Relaxed structures: YSc2N3

The amount of C in YSc2N3 was varied, by putting it in place of one N atom (next to 4 Sc and 2 Y) in cells of 48, 24 and 12 atoms. In each cell the atoms and the lattice relaxed.

C substituting for N (next to 4 Sc and 2 Y) in YSc2N3 (Cmcm), 4.17% C, spin-polarized, relaxed in PBE:
48
Lattice="-2.3318 6.978 -4.6836 2.3318 -6.978 -4.6836 -9.3277 -0.0001 0" pbc="T T T"
Y -4.639 -1.197 -8.196
N -2.332 -1.166 -8.196
Y -0.024 -1.193 -8.196
C -6.996 -1.143 -8.196
Sc -6.996 1.216 -8.196
Sc -2.331 1.224 -8.196
N -9.346 1.258 -8.196
N -4.647 1.267 -8.196
Sc -4.664 -3.504 -5.859
Sc 0 -3.498 -5.858
N -2.33 -3.409 -5.851
N -0.016 -1.256 -5.851
N -4.648 -1.246 -5.851
Y -9.326 1.18 -5.858
Y -4.666 1.178 -5.858
Sc -6.996 3.474 -5.85
Sc -2.332 3.48 -5.851
N -9.33 3.56 -5.872
N -4.662 3.569 -5.858
N -6.998 -3.418 -5.837
Sc -6.995 -1.217 -5.838
Sc -2.333 -1.216 -5.835
N -6.996 1.213 -5.829
N -2.332 1.184 -5.849
N -4.662 -3.56 -3.513
N -0.002 -3.568 -3.513
Sc -6.996 -3.498 -3.513
Sc -2.332 -3.499 -3.513
N -6.996 -1.162 -3.513
Y -4.664 -1.197 -3.513
N -2.332 -1.166 -3.513
Y 0 -1.196 -3.513
Sc -6.995 1.209 -3.513
Sc -2.332 1.206 -3.513
N -9.333 1.251 -3.513
N -4.659 1.26 -3.513
N -6.984 3.416 -3.513
N -2.343 3.407 -3.513
Sc -9.329 3.469 -3.513
Sc -4.663 3.464 -3.513
N -0.016 -1.256 -1.174
Sc -6.995 -1.217 -1.187
N -4.648 -1.246 -1.174
Sc -2.333 -1.216 -1.191
Y -9.326 1.18 -1.167
N -6.996 1.213 -1.197
Y -4.666 1.178 -1.167
N -2.332 1.184 -1.177

C substituting for N (next to 4 Sc and 2 Y) in YSc2N3 (Cmcm), 8.33% C, spin-polarized, relaxed in PBE:
24
Lattice="4.6749 0.0029 4.6909 -4.6749 -0.0029 4.6909 2.3331 -6.9833 0" pbc="T T T"
N 2.326 -5.718 1.173
Sc 2.335 -3.509 1.173
Y -0.03 -1.197 1.173
N -0.003 -5.788 3.501
Y 2.334 -5.801 3.518
N 4.672 -5.785 3.535
Sc -0.003 -3.497 3.518
Sc 4.672 -3.495 3.519
N -2.34 -3.427 3.505
N 2.335 -3.424 3.531
N -0.002 -1.256 3.518
Sc -2.338 -1.217 3.516
Sc 2.337 -1.214 3.52
Sc -0.003 -5.768 5.864
Sc 4.669 -5.753 5.864
N 2.35 -5.719 5.864
N 0.004 -3.571 5.864
N 4.661 -3.567 5.864
Sc 2.337 -3.514 5.864
C -2.338 -1.155 5.864
Y 0.028 -1.193 5.864
N 2.336 -1.17 5.864
Y 2.334 -5.801 8.209
N -0.002 -1.256 8.209
